Relaxed structures: GaAlSb2

Biaxial strain was applied to GaAlSb2 in the (0001) plane. Positive strain is tensile. Indices refer to the conventional cell of the ordered crystal (R3m). On the cubic axes of the simpler crystal in which Al and Ga aren't told apart, (0001) is of the type {111}. The atoms and the rest of the lattice relaxed, so that the only stress is the imposed one.

GaAlSb2 (R3m), +0.5% biaxial strain in the (0001) plane, relaxed in PBE (VASP):
{"group": "R3m", "cell": {"a": 4.424, "c": 21.501}, "sites": [["Al", "3a", 0, 0, 0.5004], ["Ga", "3a", 0, 0, 0.0001], ["Sb", "3a", 0, 0, 0.3748], ["Sb", "3a", 0, 0, 0.8748]]}

GaAlSb2 (R3m), +1% biaxial strain in the (0001) plane, relaxed in PBE (VASP):
{"group": "R3m", "cell": {"a": 4.446, "c": 21.449}, "sites": [["Al", "3a", 0, 0, 0.5005], ["Ga", "3a", 0, 0, 0.0003], ["Sb", "3a", 0, 0, 0.3746], ["Sb", "3a", 0, 0, 0.8746]]}

GaAlSb2 (R3m), +1.5% biaxial strain in the (0001) plane, relaxed in PBE (VASP):
{"group": "R3m", "cell": {"a": 4.468, "c": 21.399}, "sites": [["Al", "3a", 0, 0, 0.4993], ["Ga", "3a", 0, 0, 0.9995], ["Sb", "3a", 0, 0, 0.1256], ["Sb", "3a", 0, 0, 0.6255]]}

GaAlSb2 (R3m), +1.5% biaxial strain in the (0001) plane, other dimensions held, relaxed in PBE (VASP):
{"group": "R3m", "cell": {"a": 4.468, "c": 21.552}, "sites": [["Al", "3a", 0, 0, 0.4995], ["Ga", "3a", 0, 0, 0.9997], ["Sb", "3a", 0, 0, 0.1254], ["Sb", "3a", 0, 0, 0.6254]]}
